Relaxed structures: YPt2Si2

In YPt2Si2, every Y atom was replaced by La or Ce. Each began in the structure of YPt2Si2, and the atoms and the lattice relaxed within its symmetry.

CePt2Si2 (P4/nmm), relaxed in PBE (VASP):
{"group": "P4/nmm", "origin": 2, "cell": {"a": 4.257, "c": 9.83}, "sites": [["Ce", "2c", 0.25, 0.25, 0.2529], ["Pt", "2a", 0.25, 0.75, 0], ["Pt", "2c", 0.25, 0.25, 0.6211], ["Si", "2b", 0.25, 0.75, 0.5], ["Si", "2c", 0.25, 0.25, 0.8673]]}
